Relaxed structures: SrMgPt2Zn

In SrMgPt2Zn, one Sr atom in 5 was replaced by Ca, Y or La. All runs used one cell of 25 atoms, in which the atoms and the lattice relaxed.

SrMgPt2Zn (I-4m2), relaxed in HSE06:
{"group": "I-4m2", "cell": {"a": 4.205, "c": 11.729}, "sites": [["Mg", "2d", 0, 0.5, 0.75], ["Pt", "4e", 0, 0, 0.386], ["Sr", "2a", 0, 0, 0], ["Zn", "2c", 0, 0.5, 0.25]]}

Ca substituting for Sr in SrMgPt2Zn (I-4m2), 1 in 5, relaxed in r2SCAN:
{"group": "I-4", "cell": {"a": 9.298, "c": 11.705}, "sites": [["Ca", "2a", 0, 0, 0], ["Mg", "2c", 0, 0.5, 0.25], ["Mg", "8g", 0.0997, 0.8003, 0.7497], ["Pt", "4e", 0, 0, 0.3869], ["Pt", "8g", 0.0982, 0.2964, 0.1131], ["Pt", "8g", 0.0996, 0.2963, 0.8866], ["Sr", "8g", 0.1, 0.3012, 0.5003], ["Zn", "2d", 0, 0.5, 0.75], ["Zn", "8g", 0.1001, 0.7995, 0.2512]]}

Ca substituting for Sr in SrMgPt2Zn (I-4m2), 1 in 5, relaxed in PBEsol:
{"group": "I-4", "cell": {"a": 9.227, "c": 11.677}, "sites": [["Ca", "2a", 0, 0, 0], ["Mg", "2c", 0, 0.5, 0.25], ["Mg", "8g", 0.0998, 0.8002, 0.7495], ["Pt", "4e", 0, 0, 0.3878], ["Pt", "8g", 0.0981, 0.2964, 0.1122], ["Pt", "8g", 0.0996, 0.2962, 0.8874], ["Sr", "8g", 0.0998, 0.3012, 0.5004], ["Zn", "2d", 0, 0.5, 0.75], ["Zn", "8g", 0.1001, 0.7994, 0.2514]]}

Ca substituting for Sr in SrMgPt2Zn (I-4m2), 1 in 5, relaxed in HSE06:
{"group": "I-4", "cell": {"a": 9.333, "c": 11.775}, "sites": [["Ca", "2a", 0, 0, 0], ["Mg", "2c", 0, 0.5, 0.25], ["Mg", "8g", 0.0997, 0.8003, 0.7497], ["Pt", "4e", 0, 0, 0.3871], ["Pt", "8g", 0.0983, 0.2965, 0.1129], ["Pt", "8g", 0.0997, 0.2964, 0.8867], ["Sr", "8g", 0.1, 0.3012, 0.5003], ["Zn", "2d", 0, 0.5, 0.75], ["Zn", "8g", 0.1001, 0.7995, 0.2512]]}

Y substituting for Sr in SrMgPt2Zn (I-4m2), 1 in 5, relaxed in r2SCAN:
{"group": "I-4", "cell": {"a": 9.219, "c": 11.841}, "sites": [["Mg", "2c", 0, 0.5, 0.25], ["Mg", "8g", 0.1012, 0.7987, 0.7469], ["Pt", "4e", 0, 0, 0.3879], ["Pt", "8g", 0.0949, 0.2897, 0.1127], ["Pt", "8g", 0.0967, 0.2888, 0.8873], ["Sr", "8g", 0.0987, 0.3022, 0.5008], ["Y", "2a", 0, 0, 0], ["Zn", "2d", 0, 0.5, 0.75], ["Zn", "8g", 0.1004, 0.7991, 0.2542]]}

Y substituting for Sr in SrMgPt2Zn (I-4m2), 1 in 5, relaxed in PBEsol:
{"group": "I-4", "cell": {"a": 9.138, "c": 11.828}, "sites": [["Mg", "2c", 0, 0.5, 0.25], ["Mg", "8g", 0.1013, 0.7986, 0.7464], ["Pt", "4e", 0, 0, 0.389], ["Pt", "8g", 0.0943, 0.2892, 0.1117], ["Pt", "8g", 0.0967, 0.2881, 0.8883], ["Sr", "8g", 0.0983, 0.3023, 0.5009], ["Y", "2a", 0, 0, 0], ["Zn", "2d", 0, 0.5, 0.75], ["Zn", "8g", 0.1006, 0.7989, 0.2548]]}

Y substituting for Sr in SrMgPt2Zn (I-4m2), 1 in 5, relaxed in HSE06:
{"group": "I-4", "cell": {"a": 9.25, "c": 11.909}, "sites": [["Mg", "2c", 0, 0.5, 0.25], ["Mg", "8g", 0.1011, 0.799, 0.7468], ["Pt", "4e", 0, 0, 0.3881], ["Pt", "8g", 0.0947, 0.2892, 0.1125], ["Pt", "8g", 0.0966, 0.2884, 0.8875], ["Sr", "8g", 0.0989, 0.3023, 0.5007], ["Y", "2a", 0, 0, 0], ["Zn", "2d", 0, 0.5, 0.75], ["Zn", "8g", 0.1005, 0.7991, 0.2543]]}

La substituting for Sr in SrMgPt2Zn (I-4m2), 1 in 5, relaxed in r2SCAN:
{"group": "I-4", "cell": {"a": 9.306, "c": 11.78}, "sites": [["La", "2a", 0, 0, 0], ["Mg", "2c", 0, 0.5, 0.25], ["Mg", "8g", 0.1017, 0.7986, 0.7474], ["Pt", "4e", 0, 0, 0.3867], ["Pt", "8g", 0.097, 0.2941, 0.8865], ["Pt", "8g", 0.0973, 0.2949, 0.114], ["Sr", "8g", 0.0986, 0.3004, 0.5003], ["Zn", "2d", 0, 0.5, 0.75], ["Zn", "8g", 0.1002, 0.8002, 0.2522]]}

La substituting for Sr in SrMgPt2Zn (I-4m2), 1 in 5, relaxed in PBEsol:
{"group": "I-4", "cell": {"a": 9.225, "c": 11.756}, "sites": [["La", "2a", 0, 0, 0], ["Mg", "2c", 0, 0.5, 0.25], ["Mg", "8g", 0.1017, 0.7986, 0.7471], ["Pt", "4e", 0, 0, 0.3878], ["Pt", "8g", 0.0968, 0.2935, 0.8876], ["Pt", "8g", 0.0969, 0.2944, 0.1129], ["Sr", "8g", 0.0984, 0.3005, 0.5004], ["Zn", "2d", 0, 0.5, 0.75], ["Zn", "8g", 0.1003, 0.8001, 0.2525]]}

La substituting for Sr in SrMgPt2Zn (I-4m2), 1 in 5, relaxed in HSE06:
{"group": "I-4", "cell": {"a": 9.341, "c": 11.838}, "sites": [["La", "2a", 0, 0, 0], ["Mg", "2c", 0, 0.5, 0.25], ["Mg", "8g", 0.1016, 0.7988, 0.7474], ["Pt", "4e", 0, 0, 0.3868], ["Pt", "8g", 0.0968, 0.2938, 0.8866], ["Pt", "8g", 0.0971, 0.2945, 0.1138], ["Sr", "8g", 0.0987, 0.3005, 0.5003], ["Zn", "2d", 0, 0.5, 0.75], ["Zn", "8g", 0.1003, 0.8002, 0.2522]]}
